Relaxed structures: Ag2O

In Ag2O, one O atom in 8 was replaced by H, N or F. All runs used one cell of 24 atoms, in which the atoms and the lattice relaxed.

H substituting for O in Ag2O (Pn-3m), 1 in 8, relaxed in LDA (VASP):
24
Lattice="4.7903 4.3016 4.693 -4.6259 4.1372 -4.693 -4.7903 -4.3016 4.693" pbc="T T T"
O -2.316 2.067 -2.262
Ag -3.57 0.975 -1.062
Ag -1.062 3.159 -1.062
Ag -8.405 0.733 -0.935
O -0.219 7.979 -0.226
O -4.734 -0.126 0.203
O 0.102 4.26 0.203
Ag -1.465 0.783 0.963
Ag -3.167 3.351 0.963
Ag 1.133 7.25 1.147
Ag -6.393 0.715 1.19
Ag -3.636 -1.129 1.607
Ag -0.995 5.263 1.607
O -2.316 2.067 2.314
H 2.392 2.149 2.385
Ag 0.731 1.293 2.541
Ag -5.363 2.841 2.541
O -2.398 -2.152 2.898
Ag -3.492 0.994 3.6
Ag -1.139 3.14 3.6
Ag -1.017 -0.9 3.758
O 0.377 0.457 4.467
Ag -0.975 1.186 5.84
Ag -3.028 -0.883 5.883

N substituting for O in Ag2O (Pn-3m), 1 in 8, relaxed in LDA (VASP):
{"group": "I-43m", "cell": {"a": 9.253}, "sites": [["Ag", "8c", 0.122, 0.122, 0.878], ["Ag", "24g", 0.1246, 0.3742, 0.6258], ["N", "2a", 0, 0, 0], ["O", "6b", 0, 0, 0.5], ["O", "8c", 0.2478, 0.2478, 0.7522]]}

F substituting for O in Ag2O (Pn-3m), 1 in 8, relaxed in LDA (VASP):
{"group": "I-43m", "cell": {"a": 9.368}, "sites": [["Ag", "8c", 0.1329, 0.1329, 0.8671], ["Ag", "24g", 0.115, 0.115, 0.3606], ["F", "2a", 0, 0, 0], ["O", "6b", 0, 0, 0.5], ["O", "8c", 0.2397, 0.2397, 0.2397]]}
